Relaxed structures: Sr2HfTiO6

Biaxial strain was applied to Sr2HfTiO6 in the (001) plane. Positive strain is tensile. The atoms and the rest of the lattice relaxed, so that the only stress is the imposed one.

Sr2HfTiO6 (I4/m), +1.2% biaxial strain in the (001) plane, relaxed in PBEsol (VASP):
{"group": "I4/m", "cell": {"a": 5.668, "c": 7.986}, "sites": [["Hf", "2a", 0, 0, 0], ["O", "4e", 0, 0, 0.2565], ["O", "8h", 0.2067, 0.7183, 0.5], ["Sr", "4d", 0, 0.5, 0.25], ["Ti", "2b", 0, 0, 0.5]]}

Sr2HfTiO6 (I4/m), +2.4% biaxial strain in the (001) plane, relaxed in PBEsol (VASP):
{"group": "I4/m", "cell": {"a": 5.735, "c": 7.936}, "sites": [["Hf", "2a", 0, 0, 0], ["O", "4e", 0, 0, 0.2571], ["O", "8h", 0.2117, 0.7224, 0.5], ["Sr", "4d", 0, 0.5, 0.25], ["Ti", "2b", 0, 0, 0.5]]}

Sr2HfTiO6 (I4/m), +3.6% biaxial strain in the (001) plane, relaxed in PBEsol (VASP):
{"group": "I4/m", "cell": {"a": 5.802, "c": 7.89}, "sites": [["Hf", "2a", 0, 0, 0], ["O", "4e", 0, 0, 0.2577], ["O", "8h", 0.2164, 0.7259, 0.5], ["Sr", "4d", 0, 0.5, 0.25], ["Ti", "2b", 0, 0, 0.5]]}

Sr2HfTiO6 (I4/m), +3.6% biaxial strain in the (001) plane, other dimensions held, relaxed in PBEsol (VASP):
{"group": "I4/m", "cell": {"a": 5.802, "c": 8.042}, "sites": [["Hf", "2a", 0, 0, 0], ["O", "4e", 0, 0, 0.257], ["O", "8h", 0.2152, 0.7254, 0.5], ["Sr", "4d", 0, 0.5, 0.25], ["Ti", "2b", 0, 0, 0.5]]}
